Relaxed structures: CuAsS

Films of CuAsS with (001) faces were cut to different thicknesses. Each has the bulk's composition, and bare surfaces. The in-plane lattice was held at the bulk's, and all atoms relaxed.

The (001) surface of CuAsS (Pnma), 5.4 Å film, relaxed in PBEsol (VASP):
12
Lattice="11.262 0 0 0 3.7581 0 0 0 17.6896" pbc="T T F"
As 5.967 2.819 6.817
S 9.441 2.819 6.961
Cu 2.278 2.819 7.577
As 0.062 2.819 8.022
S 4.292 2.819 8.201
Cu 7.778 2.819 8.432
Cu 3.484 0.94 9.257
S 6.97 0.94 9.489
As 11.2 0.94 9.668
Cu 8.984 0.94 10.113
S 1.821 0.94 10.729
As 5.295 0.94 10.873

The (001) surface of CuAsS (Pnma), 8.1 Å film, relaxed in PBEsol (VASP):
18
Lattice="11.262 0 0 0 3.7581 0 0 0 20.3734" pbc="T T F"
As 5.935 2.819 6.702
S 9.323 2.819 6.957
Cu 2.133 2.819 7.55
S 4.189 2.819 8.059
As 11.179 2.819 8.061
Cu 7.618 2.819 8.39
Cu 3.439 0.94 9.137
S 7.397 0.94 9.709
As 10.964 0.94 9.702
S 1.766 0.94 10.665
As 5.333 0.94 10.671
Cu 9.07 0.94 11.236
Cu 1.987 2.819 11.983
As 5.548 2.819 12.313
S 9.819 2.819 12.315
Cu 7.764 2.819 12.823
S 3.692 2.819 13.416
As 0.304 2.819 13.672

The (001) surface of CuAsS (Pnma), 10.7 Å film, relaxed in PBEsol (VASP):
24
Lattice="11.262 0 0 0 3.7581 0 0 0 23.0573" pbc="T T F"
As 6.101 2.819 6.635
S 9.487 2.819 7.013
Cu 2.283 2.819 7.587
S 4.367 2.819 8.013
As 0.07 2.819 8.128
Cu 7.724 2.819 8.375
Cu 3.648 0.94 9.071
S 7.512 0.94 9.672
As 11.124 0.94 9.776
S 1.996 0.94 10.601
As 5.483 0.94 10.704
Cu 9.21 0.94 11.17
Cu 2.052 2.819 11.888
As 5.779 2.819 12.353
S 9.266 2.819 12.456
As 0.138 2.819 13.281
S 3.75 2.819 13.386
Cu 7.614 2.819 13.986
Cu 3.538 0.94 14.682
As 11.192 0.94 14.929
S 6.895 0.94 15.044
Cu 8.979 0.94 15.47
S 1.775 0.94 16.044
As 5.161 0.94 16.422
